Relaxed structures: Y2Pt4InGa

The amount of Zn in Y2Pt4InGa was varied, by putting it in place of one Pt atom (next to 3 Ga, 4 Pt and 4 Y) in cells of 32 and 8 atoms. In each cell the atoms and the lattice relaxed.

Y2Pt4InGa (P-3m1), relaxed in LDA (Quantum ESPRESSO):
{"group": "P-3m1", "cell": {"a": 4.388, "c": 8.884}, "sites": [["Ga", "1b", 0, 0, 0.5], ["In", "1a", 0, 0, 0], ["Pt", "2d", "1/3", "2/3", 0.5824], ["Pt", "2d", "1/3", "2/3", 0.9058], ["Y", "2d", "1/3", "2/3", 0.2539]]}

Y2Pt4InGa (P-3m1), relaxed in r2SCAN+SOC (our DFT code):
{"group": "P-3m1", "cell": {"a": 4.445, "c": 9.067}, "sites": [["Ga", "1b", 0, 0, 0.5], ["In", "1a", 0, 0, 0], ["Pt", "2d", "1/3", "2/3", 0.5816], ["Pt", "2d", "1/3", "2/3", 0.9055], ["Y", "2d", "1/3", "2/3", 0.2546]]}

Y2Pt4InGa (P-3m1), relaxed in HSE06 (our DFT code):
{"group": "P-3m1", "cell": {"a": 4.452, "c": 9.067}, "sites": [["Ga", "1b", 0, 0, 0.5], ["In", "1a", 0, 0, 0], ["Pt", "2d", "1/3", "2/3", 0.5804], ["Pt", "2d", "1/3", "2/3", 0.9071], ["Y", "2d", "1/3", "2/3", 0.2546]]}

Zn substituting for Pt (next to 3 Ga, 4 Pt and 4 Y) in Y2Pt4InGa (P-3m1), 6.25% Zn, relaxed in r2SCAN (our DFT code):
{"group": "P3m1", "cell": {"a": 8.931, "c": 9.04}, "sites": [["Ga", "1b", "1/3", "2/3", 0.5074], ["Ga", "3d", 0.3428, 0.1714, 0.4874], ["In", "1b", "1/3", "2/3", 0.0061], ["In", "3d", 0.3281, 0.1641, 0.9986], ["Pt", "1a", 0, 0, 0.8752], ["Pt", "1c", "2/3", "1/3", 0.0915], ["Pt", "1c", "2/3", "1/3", 0.4145], ["Pt", "3d", 0.0003, 0.5002, 0.5798], ["Pt", "3d", 0.1589, 0.3177, 0.4297], ["Pt", "3d", 0.1663, 0.3327, 0.0966], ["Pt", "3d", 0.5005, 0.0011, 0.9101], ["Y", "1a", 0, 0, 0.2517], ["Y", "1c", "2/3", "1/3", 0.7452], ["Y", "3d", 0.0016, 0.5008, 0.2547], ["Y", "3d", 0.1738, 0.3476, 0.7508], ["Zn", "1a", 0, 0, 0.5852]]}

Zn substituting for Pt (next to 3 Ga, 4 Pt and 4 Y) in Y2Pt4InGa (P-3m1), 6.25% Zn, relaxed in PBEsol (our DFT code):
{"group": "P3m1", "cell": {"a": 8.894, "c": 8.908}, "sites": [["Ga", "1b", "1/3", "2/3", 0.5043], ["Ga", "3d", 0.3415, 0.1708, 0.4883], ["In", "1b", "1/3", "2/3", 0.0063], ["In", "3d", 0.3289, 0.1644, 0.9986], ["Pt", "1a", 0, 0, 0.8796], ["Pt", "1c", "2/3", "1/3", 0.0915], ["Pt", "1c", "2/3", "1/3", 0.4143], ["Pt", "3d", 0.1603, 0.3206, 0.4274], ["Pt", "3d", 0.1663, 0.3325, 0.0961], ["Pt", "3d", 0.5001, 0.0003, 0.5813], ["Pt", "3d", 0.5003, 0.0007, 0.9103], ["Y", "1a", 0, 0, 0.2508], ["Y", "1c", "2/3", "1/3", 0.746], ["Y", "3d", 0.0015, 0.5007, 0.2542], ["Y", "3d", 0.1735, 0.347, 0.751], ["Zn", "1a", 0, 0, 0.5859]]}

Zn substituting for Pt (next to 3 Ga, 4 Pt and 4 Y) in Y2Pt4InGa (P-3m1), 6.25% Zn, relaxed in r2SCAN+SOC (our DFT code):
{"group": "P3m1", "cell": {"a": 8.926, "c": 9.019}, "sites": [["Ga", "1b", "1/3", "2/3", 0.5072], ["Ga", "3d", 0.3428, 0.1714, 0.4871], ["In", "1b", "1/3", "2/3", 0.0061], ["In", "3d", 0.3287, 0.1644, 0.9988], ["Pt", "1a", 0, 0, 0.8779], ["Pt", "1c", "2/3", "1/3", 0.091], ["Pt", "1c", "2/3", "1/3", 0.4143], ["Pt", "3d", 0.0002, 0.5001, 0.5803], ["Pt", "3d", 0.1594, 0.3187, 0.4293], ["Pt", "3d", 0.1662, 0.3325, 0.0957], ["Pt", "3d", 0.5004, 0.0009, 0.9102], ["Y", "1a", 0, 0, 0.2516], ["Y", "1c", "2/3", "1/3", 0.745], ["Y", "3d", 0.0021, 0.501, 0.2547], ["Y", "3d", 0.1735, 0.347, 0.7508], ["Zn", "1a", 0, 0, 0.586]]}

Zn substituting for Pt (next to 3 Ga, 4 Pt and 4 Y) in Y2Pt4InGa (P-3m1), 6.25% Zn, relaxed in HSE06 (our DFT code):
{"group": "P3m1", "cell": {"a": 8.949, "c": 9.007}, "sites": [["Ga", "1b", "1/3", "2/3", 0.5094], ["Ga", "3d", 0.3433, 0.1716, 0.4859], ["In", "1b", "1/3", "2/3", 0.0065], ["In", "3d", 0.329, 0.1645, 0.999], ["Pt", "1a", 0, 0, 0.88], ["Pt", "1c", "2/3", "1/3", 0.0897], ["Pt", "1c", "2/3", "1/3", 0.4158], ["Pt", "3d", 0.0006, 0.5003, 0.5789], ["Pt", "3d", 0.1591, 0.3182, 0.4298], ["Pt", "3d", 0.1662, 0.3325, 0.0943], ["Pt", "3d", 0.5003, 0.0007, 0.9118], ["Y", "1a", 0, 0, 0.251], ["Y", "1c", "2/3", "1/3", 0.745], ["Y", "3d", 0.0016, 0.5008, 0.2546], ["Y", "3d", 0.1739, 0.3479, 0.7511], ["Zn", "1a", 0, 0, 0.5868]]}

Zn substituting for Pt (next to 3 Ga, 4 Pt and 4 Y) in Y2Pt4InGa (P-3m1), 25% Zn, relaxed in r2SCAN (our DFT code):
8
Lattice="4.5021 0 0 -2.251 3.8989 0 0 0 8.9357" pbc="T T T"
In 0 0 0.065
Pt 2.251 1.3 0.861
Y 0 2.599 2.249
Pt 2.251 1.3 3.953
Ga 0 0 4.12
Zn 0 2.599 5.247
Y 2.251 1.3 6.813
Pt 0 2.599 7.966

Zn substituting for Pt (next to 3 Ga, 4 Pt and 4 Y) in Y2Pt4InGa (P-3m1), 25% Zn, relaxed in PBEsol (our DFT code):
8
Lattice="4.4871 0 0 -2.2435 3.8859 0 0 0 8.7885" pbc="T T T"
In 0 0 0.067
Pt 2.244 1.295 0.848
Y 0 2.591 2.214
Pt 2.244 1.295 3.863
Ga 0 0 4.043
Zn 0 2.591 5.169
Y 2.244 1.295 6.697
Pt 0 2.591 7.858

Zn substituting for Pt (next to 3 Ga, 4 Pt and 4 Y) in Y2Pt4InGa (P-3m1), 25% Zn, relaxed in LDA (Quantum ESPRESSO):
8
Lattice="4.443 0 0 -2.2215 3.8478 0 0 0 8.6999" pbc="T T T"
In 0 0 0.065
Pt 2.222 1.283 0.841
Y 0 2.565 2.197
Pt 2.222 1.283 3.823
Ga 0 0 4.006
Zn 0 2.565 5.115
Y 2.222 1.283 6.624
Pt 0 2.565 7.779

Zn substituting for Pt (next to 3 Ga, 4 Pt and 4 Y) in Y2Pt4InGa (P-3m1), 25% Zn, relaxed in r2SCAN+SOC (our DFT code):
8
Lattice="4.5 0 0 -2.25 3.8971 0 0 0 8.9175" pbc="T T T"
In 0 0 0.063
Pt 2.25 1.299 0.854
Y 0 2.598 2.245
Pt 2.25 1.299 3.938
Ga 0 0 4.111
Zn 0 2.598 5.24
Y 2.25 1.299 6.799
Pt 0 2.598 7.962

Zn substituting for Pt (next to 3 Ga, 4 Pt and 4 Y) in Y2Pt4InGa (P-3m1), 25% Zn, relaxed in HSE06 (our DFT code):
8
Lattice="4.513 0 0 -2.2565 3.9084 0 0 0 8.9168" pbc="T T T"
In 0 0 0.073
Pt 2.257 1.303 0.843
Y 0 2.606 2.234
Pt 2.257 1.303 3.933
Ga 0 0 4.093
Zn 0 2.606 5.246
Y 2.257 1.303 6.808
Pt 0 2.606 7.979
